Relaxed structures: Cd5S3Te2

In Cd5S3Te2, one S atom in 9 (site 2 of 3) was replaced by P, As or Se. All runs used one cell of 30 atoms, in which the atoms and the lattice relaxed.

Cd5S3Te2 (Cm), relaxed in r2SCAN:
{"group": "Cm", "cell": {"a": 7.524, "b": 4.344, "c": 17.958, "beta": 98.06}, "sites": [["Cd", "2a", 0.0915, 0.5, 0.7748], ["Cd", "2a", 0.1973, 0, 0.5921], ["Cd", "2a", 0.3027, 0.5, 0.4085], ["Cd", "2a", 0.408, 0, 0.2241], ["Cd", "2a", 0.4997, 0.5, 0.9988], ["S", "2a", 0.0441, 0.5, 0.6322], ["S", "2a", 0.1495, 0, 0.4487], ["S", "2a", 0.255, 0.5, 0.265], ["Te", "2a", 0.3552, 0, 0.0649], ["Te", "2a", 0.4469, 0.5, 0.8409]]}

Cd5S3Te2 (Cm), relaxed in PBEsol:
{"group": "Cm", "cell": {"a": 7.438, "b": 4.293, "c": 17.851, "beta": 98.02}, "sites": [["Cd", "2a", 0.0911, 0.5, 0.7737], ["Cd", "2a", 0.1972, 0, 0.5916], ["Cd", "2a", 0.3027, 0.5, 0.4085], ["Cd", "2a", 0.4084, 0, 0.2252], ["Cd", "2a", 0.4996, 0.5, 0.9982], ["S", "2a", 0.0441, 0.5, 0.6323], ["S", "2a", 0.1494, 0, 0.4486], ["S", "2a", 0.255, 0.5, 0.265], ["Te", "2a", 0.3554, 0, 0.0654], ["Te", "2a", 0.4471, 0.5, 0.8413]]}

Cd5S3Te2 (Cm), relaxed in HISS:
{"group": "Cm", "cell": {"a": 7.488, "b": 4.323, "c": 17.897, "beta": 98.02}, "sites": [["Cd", "2a", 0.0918, 0.5, 0.7752], ["Cd", "2a", 0.1974, 0, 0.5921], ["Cd", "2a", 0.3027, 0.5, 0.4081], ["Cd", "2a", 0.4079, 0, 0.2236], ["Cd", "2a", 0.4996, 0.5, 0.9988], ["S", "2a", 0.0443, 0.5, 0.6329], ["S", "2a", 0.1496, 0, 0.4489], ["S", "2a", 0.255, 0.5, 0.2649], ["Te", "2a", 0.3548, 0, 0.0645], ["Te", "2a", 0.447, 0.5, 0.841]]}

Cd5S3Te2 (started in Cm), relaxed in HSE06:
{"group": "R3m", "cell": {"a": 4.347, "c": 53.477}, "sites": [["Cd", "3a", 0, 0, 0.1974], ["Cd", "3a", 0, 0, 0.4078], ["Cd", "3a", 0, 0, 0.5918], ["Cd", "3a", 0, 0, 0.8026], ["Cd", "3a", 0, 0, 0.9996], ["S", "3a", 0, 0, 0.1496], ["S", "3a", 0, 0, 0.5443], ["S", "3a", 0, 0, 0.7549], ["Te", "3a", 0, 0, 0.3548], ["Te", "3a", 0, 0, 0.947]]}

P substituting for S (site 2 of 3) in Cd5S3Te2 (Cm), 1 in 9, spin-polarized, relaxed in r2SCAN:
30
Lattice="-6.4781 -3.7401 -0.0169 -6.484 3.7504 -0.0084 -2.1941 -1.2668 -17.9292" pbc="T T T"
Te -8.685 -2.51 -16.759
Te -10.842 1.228 -16.759
Te -6.514 1.235 -16.743
Cd -8.687 -2.498 -13.856
Cd -10.834 1.22 -13.856
Cd -6.498 1.244 -13.842
S -6.53 -3.748 -13.206
S -8.66 -0.004 -13.196
S -4.354 -0.038 -13.198
Cd -12.93 -0.036 -10.595
Cd -8.708 -0.032 -10.57
Cd -4.345 0.054 -10.578
P -10.827 -1.255 -9.926
S -6.502 -1.258 -9.927
S -2.184 -1.259 -9.919
Cd -2.17 -1.251 -7.383
Cd -10.797 -1.237 -7.433
Cd -6.489 -1.25 -7.391
S -8.631 -2.509 -6.587
S -4.331 -2.477 -6.578
S -6.506 1.24 -6.591
Cd -8.626 -2.503 -4.097
Cd -4.323 -2.475 -4.089
Cd -6.488 1.25 -4.102
Te -12.958 -0.002 -2.85
Te -8.655 -0.001 -2.86
Te -4.33 0.013 -2.834
Cd -8.638 0.009 -0.065
Cd -12.958 0.009 -0.05
Cd -4.32 0.008 -0.033

P substituting for S (site 2 of 3) in Cd5S3Te2 (Cm), 1 in 9, spin-polarized, relaxed in PBEsol:
30
Lattice="-6.4127 -3.7024 -0.0126 -6.4148 3.706 -0.0063 -2.1635 -1.2491 -17.7765" pbc="T T T"
Te -8.586 -2.48 -16.607
Te -10.719 1.214 -16.607
Te -6.434 1.225 -16.594
Cd -8.588 -2.469 -13.739
Cd -10.71 1.207 -13.739
Cd -6.418 1.234 -13.727
S -6.453 -3.703 -13.087
S -8.556 0 -13.082
S -4.297 -0.033 -13.081
Cd -12.793 -0.034 -10.496
Cd -8.612 -0.032 -10.482
Cd -4.292 0.05 -10.484
P -10.706 -1.242 -9.838
S -6.429 -1.242 -9.839
S -2.154 -1.243 -9.833
Cd -10.693 -1.234 -7.366
Cd -6.424 -1.239 -7.323
Cd -2.149 -1.24 -7.317
S -8.545 -2.484 -6.53
S -4.287 -2.455 -6.523
S -6.439 1.222 -6.53
Cd -8.537 -2.482 -4.064
Cd -4.281 -2.448 -4.057
Cd -6.425 1.23 -4.065
Te -12.82 -0.008 -2.817
Te -8.567 -0.007 -2.828
Te -4.283 0.013 -2.804
Cd -8.55 0.003 -0.064
Cd -12.824 0.002 -0.046
Cd -4.276 0.005 -0.033

P substituting for S (site 2 of 3) in Cd5S3Te2 (Cm), 1 in 9, spin-polarized, relaxed in HISS:
30
Lattice="-6.4507 -3.7243 -0.0014 -6.4472 3.7182 -0.0007 -2.1527 -1.2429 -17.8998" pbc="T T T"
Te -8.608 -2.484 -16.727
Te -10.751 1.228 -16.727
Te -6.447 1.238 -16.717
Cd -8.62 -2.482 -13.824
Cd -10.755 1.217 -13.824
Cd -6.438 1.243 -13.811
S -6.472 -3.715 -13.176
S -8.589 0.001 -13.183
S -4.302 -0.025 -13.176
Cd -12.842 -0.02 -10.558
Cd -8.649 -0.033 -10.571
Cd -4.283 0.053 -10.556
P -10.759 -1.252 -9.881
S -6.456 -1.232 -9.891
S -8.591 2.465 -9.891
Cd -10.75 -1.246 -7.402
Cd -6.451 -1.241 -7.367
Cd -8.596 2.474 -7.367
S -8.579 -2.497 -6.548
S -4.3 -2.459 -6.547
S -6.464 1.228 -6.543
Cd -8.591 -2.496 -4.077
Cd -4.306 -2.469 -4.076
Cd -6.458 1.232 -4.072
Te -12.886 -0.008 -2.818
Te -8.605 -0.008 -2.83
Te -4.295 0.01 -2.817
Cd -8.605 -0.008 -0.055
Cd -4.303 -0.001 -0.037
Cd -6.448 3.714 -0.037

P substituting for S (site 2 of 3) in Cd5S3Te2 (Cm), 1 in 9, spin-polarized, relaxed in HSE06:
30
Lattice="-6.4856 -3.7445 -0.0009 -6.4823 3.7388 -0.0005 -2.1634 -1.2491 -18.007" pbc="T T T"
Te -8.654 -2.497 -16.828
Te -10.809 1.235 -16.828
Te -6.481 1.246 -16.818
Cd -8.666 -2.496 -13.91
Cd -10.814 1.224 -13.91
Cd -6.474 1.25 -13.898
S -6.507 -3.736 -13.253
S -8.636 0.001 -13.259
S -4.326 -0.025 -13.253
Cd -12.909 -0.02 -10.618
Cd -8.697 -0.034 -10.631
Cd -4.306 0.057 -10.617
P -10.816 -1.257 -9.941
S -6.491 -1.24 -9.947
S -8.638 2.48 -9.947
Cd -10.808 -1.252 -7.45
Cd -6.486 -1.248 -7.409
Cd -8.643 2.488 -7.409
S -8.626 -2.509 -6.586
S -4.323 -2.473 -6.586
S -6.499 1.235 -6.582
Cd -8.635 -2.51 -4.101
Cd -4.328 -2.481 -4.101
Cd -6.493 1.239 -4.097
Te -12.954 -0.008 -2.834
Te -8.651 -0.007 -2.846
Te -4.318 0.011 -2.833
Cd -8.652 -0.008 -0.055
Cd -12.969 -0.009 -0.038
Cd -4.326 -0.001 -0.037

As substituting for S (site 2 of 3) in Cd5S3Te2 (Cm), 1 in 9, spin-polarized, relaxed in r2SCAN:
30
Lattice="-6.5111 -3.7592 -0.0247 -6.5093 3.756 -0.0123 -2.2212 -1.2824 -17.9195" pbc="T T T"
Te -8.745 -2.534 -16.772
Te -10.905 1.208 -16.772
Te -6.556 1.224 -16.75
Cd -8.751 -2.523 -13.881
Cd -10.899 1.197 -13.881
Cd -6.541 1.233 -13.859
S -6.586 -3.773 -13.229
S -4.39 -0.059 -13.217
S -8.711 -0.02 -13.21
Cd -6.552 -3.779 -10.618
Cd -8.697 -0.012 -10.591
Cd -4.378 -0.027 -10.606
As -10.89 -1.278 -9.947
S -6.543 -1.276 -9.913
S -2.205 -1.27 -9.9
Cd -6.518 -1.26 -7.37
Cd -2.179 -1.257 -7.358
Cd -10.837 -1.248 -7.367
S -8.662 -2.528 -6.575
S -4.35 -2.48 -6.563
S -6.534 1.237 -6.581
Cd -8.668 -2.528 -4.078
Cd -4.352 -2.485 -4.065
Cd -6.522 1.244 -4.084
Te -13.014 -0.019 -2.856
Te -8.696 -0.011 -2.869
Te -4.351 0.012 -2.831
Cd -8.682 -0.003 -0.076
Cd -4.342 0.001 -0.03
Cd -6.508 3.753 -0.03

As substituting for S (site 2 of 3) in Cd5S3Te2 (Cm), 1 in 9, spin-polarized, relaxed in PBEsol:
30
Lattice="-6.4413 -3.7189 -0.0173 -6.4413 3.7189 -0.0086 -2.1825 -1.2601 -17.7621" pbc="T T T"
Te -8.635 -2.496 -16.615
Te -10.773 1.207 -16.615
Te -6.468 1.224 -16.596
Cd -8.638 -2.483 -13.758
Cd -10.764 1.198 -13.758
Cd -6.451 1.234 -13.741
S -6.496 -3.721 -13.105
S -8.597 -0.005 -13.096
S -4.324 -0.046 -13.097
Cd -6.475 -3.725 -10.517
Cd -8.592 -0.002 -10.503
Cd -4.316 -0.027 -10.509
As -10.76 -1.254 -9.852
S -6.462 -1.253 -9.819
S -2.169 -1.251 -9.81
Cd -10.736 -1.24 -7.294
Cd -6.453 -1.247 -7.296
Cd -2.16 -1.246 -7.287
S -8.576 -2.502 -6.512
S -4.307 -2.457 -6.503
S -6.472 1.222 -6.514
Cd -8.572 -2.501 -4.039
Cd -4.305 -2.454 -4.03
Cd -6.456 1.231 -4.041
Te -12.873 -0.016 -2.815
Te -8.609 -0.012 -2.832
Te -4.303 0.016 -2.797
Cd -8.588 0 -0.072
Cd -12.879 -0.002 -0.045
Cd -4.294 0.004 -0.027

As substituting for S (site 2 of 3) in Cd5S3Te2 (Cm), 1 in 9, spin-polarized, relaxed in HISS:
30
Lattice="-6.4704 -3.7357 -0.001 -6.4665 3.7289 -0.0005 -2.1584 -1.2462 -17.9088" pbc="T T T"
Te -8.636 -2.491 -16.746
Te -10.783 1.229 -16.746
Te -6.463 1.244 -16.736
Cd -8.652 -2.487 -13.849
Cd -10.789 1.213 -13.849
Cd -6.454 1.249 -13.838
S -6.5 -3.724 -13.205
S -8.609 0.004 -13.21
S -4.317 -0.034 -13.204
Cd -6.475 -3.719 -10.59
Cd -8.619 -0.001 -10.601
Cd -4.3 -0.015 -10.589
As -10.791 -1.255 -9.901
S -6.475 -1.238 -9.884
S -8.618 2.474 -9.884
Cd -6.468 -1.244 -7.353
Cd -8.62 2.483 -7.353
Cd -10.778 -1.248 -7.346
S -8.596 -2.508 -6.533
S -4.312 -2.457 -6.532
S -6.489 1.228 -6.529
Cd -8.609 -2.508 -4.059
Cd -4.318 -2.468 -4.059
Cd -6.48 1.234 -4.056
Te -12.919 -0.01 -2.814
Te -8.633 -0.009 -2.831
Te -4.307 0.015 -2.813
Cd -8.631 -0.008 -0.055
Cd -4.317 -0.001 -0.029
Cd -6.468 3.724 -0.029

As substituting for S (site 2 of 3) in Cd5S3Te2 (Cm), 1 in 9, spin-polarized, relaxed in HSE06:
30
Lattice="-6.507 -3.7568 0.0013 -6.5033 3.7505 0.0006 -2.1659 -1.2505 -18.0224" pbc="T T T"
Te -8.68 -2.502 -16.851
Te -10.84 1.239 -16.851
Te -6.496 1.253 -16.843
Cd -8.697 -2.5 -13.939
Cd -10.847 1.223 -13.939
Cd -6.489 1.257 -13.931
S -6.533 -3.744 -13.285
S -8.655 0.006 -13.292
S -4.339 -0.031 -13.286
Cd -6.507 -3.739 -10.653
Cd -8.666 0 -10.666
Cd -4.321 -0.011 -10.654
As -10.848 -1.26 -9.963
S -6.508 -1.243 -9.941
S -8.664 2.49 -9.941
Cd -10.839 -1.255 -7.395
Cd -6.503 -1.25 -7.396
Cd -8.667 2.498 -7.396
S -8.643 -2.521 -6.571
S -4.334 -2.47 -6.571
S -6.525 1.236 -6.567
Cd -8.655 -2.521 -4.083
Cd -4.341 -2.48 -4.084
Cd -6.516 1.241 -4.079
Te -12.99 -0.009 -2.827
Te -8.682 -0.009 -2.845
Te -4.329 0.017 -2.828
Cd -8.681 -0.008 -0.053
Cd -4.342 -0.002 -0.029
Cd -6.505 3.746 -0.029

Se substituting for S (site 2 of 3) in Cd5S3Te2 (Cm), 1 in 9, relaxed in r2SCAN:
30
Lattice="-6.5359 -3.7735 -0.0018 -6.5356 3.773 -0.0009 -2.1824 -1.26 -17.8252" pbc="T T T"
Te -8.724 -2.516 -16.683
Te -10.897 1.249 -16.683
Te -6.536 1.257 -16.68
Cd -8.725 -2.513 -13.851
Cd -10.895 1.247 -13.851
Cd -6.53 1.261 -13.848
S -6.55 -3.768 -13.13
S -8.706 0.005 -13.13
S -4.359 -0.015 -13.129
Cd -6.606 -3.735 -10.58
Cd -4.359 -0.08 -10.579
Cd -8.648 0.038 -10.58
Se -10.895 -1.259 -9.843
S -6.538 -1.259 -9.815
S -2.18 -1.259 -9.814
Cd -6.538 -1.259 -7.256
Cd -2.18 -1.259 -7.255
Cd -10.894 -1.259 -7.2
S -8.706 -2.523 -6.532
S -4.359 -2.505 -6.531
S -6.546 1.252 -6.532
Cd -8.706 -2.525 -3.996
Cd -4.361 -2.504 -3.995
Cd -6.542 1.254 -3.995
Te -13.066 -0.004 -2.827
Te -8.721 -0.004 -2.839
Te -4.358 0.007 -2.825
Cd -13.071 -0.001 -0.018
Cd -8.716 -0.001 -0.034
Cd -4.358 0 -0.016

Se substituting for S (site 2 of 3) in Cd5S3Te2 (Cm), 1 in 9, relaxed in PBEsol:
30
Lattice="-6.4615 -3.7306 -0.0024 -6.4613 3.7301 -0.0012 -2.1587 -1.2463 -17.7198" pbc="T T T"
Te -8.625 -2.487 -16.576
Te -10.774 1.234 -16.576
Te -6.462 1.243 -16.572
Cd -8.626 -2.484 -13.751
Cd -10.772 1.232 -13.751
Cd -6.456 1.246 -13.747
S -6.475 -3.726 -13.054
S -8.608 0.004 -13.054
S -4.31 -0.015 -13.053
Cd -6.533 -3.692 -10.518
Cd -4.31 -0.081 -10.517
Cd -8.549 0.038 -10.518
Se -10.771 -1.245 -9.785
S -6.464 -1.245 -9.757
S -2.156 -1.245 -9.756
Cd -10.771 -1.245 -7.163
Cd -6.465 -1.245 -7.221
Cd -2.156 -1.246 -7.22
S -8.608 -2.495 -6.493
S -4.311 -2.477 -6.492
S -6.473 1.237 -6.492
Cd -8.607 -2.498 -3.992
Cd -4.312 -2.474 -3.991
Cd -6.468 1.239 -3.991
Te -12.917 -0.005 -2.804
Te -8.623 -0.005 -2.816
Te -4.309 0.007 -2.801
Cd -12.922 -0.001 -0.027
Cd -8.616 -0.001 -0.044
Cd -4.308 0.001 -0.025

Se substituting for S (site 2 of 3) in Cd5S3Te2 (Cm), 1 in 9, relaxed in HISS:
30
Lattice="-6.5034 -3.7547 -0.0003 -6.5031 3.7542 -0.0002 -2.1685 -1.252 -17.7666" pbc="T T T"
Te -8.676 -2.501 -16.634
Te -10.839 1.246 -16.634
Te -6.5 1.253 -16.631
Cd -8.679 -2.5 -13.813
Cd -10.839 1.243 -13.813
Cd -6.497 1.255 -13.811
S -6.515 -3.748 -13.087
S -8.661 0.006 -13.088
S -4.336 -0.013 -13.087
Cd -6.571 -3.716 -10.549
Cd -4.336 -0.078 -10.549
Cd -8.605 0.038 -10.55
Se -10.839 -1.252 -9.803
S -6.504 -1.252 -9.779
S -2.168 -1.252 -9.779
Cd -10.839 -1.252 -7.173
Cd -6.504 -1.252 -7.233
Cd -2.168 -1.252 -7.232
S -8.662 -2.509 -6.498
S -4.336 -2.492 -6.498
S -6.512 1.246 -6.498
Cd -8.663 -2.512 -3.975
Cd -4.339 -2.492 -3.974
Cd -6.509 1.248 -3.974
Te -13.001 -0.004 -2.815
Te -8.677 -0.004 -2.825
Te -4.336 0.007 -2.815
Cd -13.006 -0.001 -0.017
Cd -8.672 -0.001 -0.031
Cd -4.336 0.001 -0.016

Se substituting for S (site 2 of 3) in Cd5S3Te2 (Cm), 1 in 9, relaxed in HSE06:
30
Lattice="-6.5396 -3.7756 -0.0001 -6.5394 3.7754 -0.0001 -2.1801 -1.2587 -17.8687" pbc="T T T"
Te -8.724 -2.515 -16.73
Te -10.9 1.254 -16.73
Te -6.536 1.26 -16.727
Cd -8.726 -2.514 -13.895
Cd -10.899 1.251 -13.895
Cd -6.533 1.262 -13.893
S -6.551 -3.769 -13.164
S -8.709 0.006 -13.164
S -4.36 -0.013 -13.164
Cd -6.607 -3.737 -10.612
Cd -4.36 -0.078 -10.612
Cd -8.653 0.038 -10.612
Se -10.899 -1.259 -9.859
S -6.54 -1.258 -9.835
S -2.18 -1.259 -9.835
Cd -6.54 -1.258 -7.274
Cd -2.18 -1.259 -7.274
Cd -10.899 -1.259 -7.215
S -8.71 -2.523 -6.533
S -4.36 -2.506 -6.533
S -6.548 1.253 -6.533
Cd -8.711 -2.525 -3.995
Cd -4.363 -2.505 -3.995
Cd -6.546 1.255 -3.995
Te -13.073 -0.004 -2.829
Te -8.725 -0.004 -2.839
Te -4.36 0.007 -2.829
Cd -13.079 -0.001 -0.016
Cd -8.72 -0.001 -0.031
Cd -4.36 0.001 -0.016
